Cubic SrLaZnIn from first principles

SrLaZnIn was modelled from CaLaZnIn (F-43m) by replacing Ca by Sr.

The geometry is from r2SCAN (our DFT code, 500 eV cutoff) under symmetry constraints. Values from the hybrid HSE06 (VASP) follow a separate relaxation.

Computing times, on virtual CPUs of a shared AMD EPYC server
Method | k-points | One run
r2SCAN (our DFT code) | 9×9×9 | 30 s on 1 CPU
r2SCAN+SOC (our DFT code) | 9×9×9 | 55 s on 1 CPU
MS-PBEl (VASP) | 9×9×9 | not given
sX-LDA (VASP) | 8×8×8 | not given
HSE06 (VASP) | 8×8×8 | not given
One run is the wall time to compute the 4-atom cell from scratch, at fixed geometry with those k-points, plus any analysis of its bands, orbitals and charges, which differs between methods. sX-LDA (VASP) takes its exact exchange from every second k-point along each axis. HSE06 (VASP) takes its exact exchange from every second k-point along each axis.

The plasma energy is the unscreened one, from the bands' slopes on the Fermi surface, which was sampled on a fine grid of its own, and not on the k-mesh. It is not the plasmon's energy, which is shifted by transitions between bands. Among metals that have been measured, Drude fits to optical data mostly come within 10% of such values for simple and noble metals. They are up to about 40% lower for transition metals and their compounds, and lower still for strongly correlated ones. The resistivity is only the part that phonons cause in a perfect, ordered crystal, by the Boltzmann equation with harmonic phonons and no thermal expansion. In tests, half of 74 compounds measured 1.1 to 2 times r2SCAN's value, or 1.2 to 2.1 times PBEsol's, in part from their defects. A quarter measured more, carbides often several times as much, and a few about a third less than was computed. HSE06 tends to make a metal's bands too wide and its moments too large, so a GGA is often nearer to measurement.

Property | Method and value
Formation energy (eV/atom) | r2SCAN gives −0.421, HSE06 gives −0.399
Volume per atom (Å³) | r2SCAN gives 30.28, HSE06 gives 30.35
Resistivity from phonons at 300 K (mean over directions), in μΩ cm | r2SCAN gives 59.7
Drude plasma energy (mean over directions), in eV | r2SCAN gives 2.65

It has no band gap in r2SCAN, and the states at the Fermi level are mainly La d and In p. It has none in sX-LDA or HSE06 either. PBEsol in our DFT code disagrees on the resistivity from phonons at 300 K (mean over directions), giving 75.5 μΩ cm.

At 0 K, r2SCAN finds no imaginary vibration in a supercell of 32 atoms.

The crystal is cubic (F-43m). Its primitive cell in POSCAR format:
SrLaZnIn
1.0
0 3.9271 3.9271
3.9271 0 3.9271
3.9271 3.9271 0
Sr Zn In La
1 1 1 1
Direct
0 0 0
0.75 0.75 0.75
0.25 0.25 0.25
0.5 0.5 0.5